Tetragonal Nd2NiZn4Ga4 from first principles

The starting structure is that of Tb2CoGa8 (P4/mmm), with Tb replaced by Nd, Co replaced by Ni, and the Ga on one of its sites replaced by Zn.

VASP relaxed the atoms and the lattice in PBE, with PBE PAW potentials (Ni_pv, Zn, Ga_d, Nd_3), a 520 eV cutoff, Gaussian smearing of 0.1 eV and 6×6×3 k-points along the computed cell's own vectors. The spins are collinear and spin–orbit coupling is left out, so no moment has an orbital part. An atom's moment is the part within a sphere round it, so the atoms' moments needn't add up to the cell's.

Computing times, on virtual CPUs of a shared Intel Xeon server
Method | k-points | Work | Runs | Total CPU time
PBE (VASP) | 6×6×3 | 1 cell of 11 atoms, relaxed | 9 | 5.1 h
A total includes any relaxation, mostly from another method's geometry, and further runs for band edges, spin states, other properties or references, whose cells and meshes can differ.

The 4f electrons of Nd are frozen in the core, as in Nd³⁺, so no computed moment includes theirs. By Hund's rules the free ion has 3.27 μB, from spin and orbit together, and a crystal's field can lower that. The PBE formation energy is against the pure elements, each relaxed by the same method, and has no fitted corrections. In a test on known compounds, such values lay typically 0.05 eV per atom from measured enthalpies, and over 0.18 in one case of ten. It doesn't show whether the crystal is stable against other compounds.

The crystal is tetragonal (P4/mmm). Its 11-atom cell in extended XYZ format, in Å:
11
Lattice="4.3272 0 0 0 4.3272 0 0 0 11.3426" pbc="T T T"
Ni 0 0 0
Zn 2.164 0 10.069
Zn 0 2.164 10.069
Zn 2.164 0 1.273
Zn 0 2.164 1.273
Ga 2.164 0 5.671
Ga 0 2.164 5.671
Ga 2.164 2.164 8.027
Ga 2.164 2.164 3.316
Nd 0 0 7.861
Nd 0 0 3.482

Spin moments in μB, without the 4f electrons of Nd, in the same order of atoms:
PBE: 0.00 0.00 0.00 0.00 0.00 0.00 0.00 0.00 0.00 0.00 0.00

Net spin moment of the 11-atom cell, without the 4f electrons of Nd: PBE gives 0.00 μB
Formation energy: PBE gives −0.352 eV/atom
Volume: PBE gives 19.31 Å³ per atom

In PBE the state given has no atom with a moment of 0.1 μB or more, and no gap or one of under 0.1 eV. Its spins started with sizes of 1.5 μB on Ni. The crystal was first relaxed from a start with parallel spins, and two other patterns of signs were then tried at that geometry. Both ended with much the same moments as the first. An order that wasn't tried may lie lower. The relaxation kept the symmetry of the atoms and their starting spins. Any distortions of under 0.02 Å were then averaged out.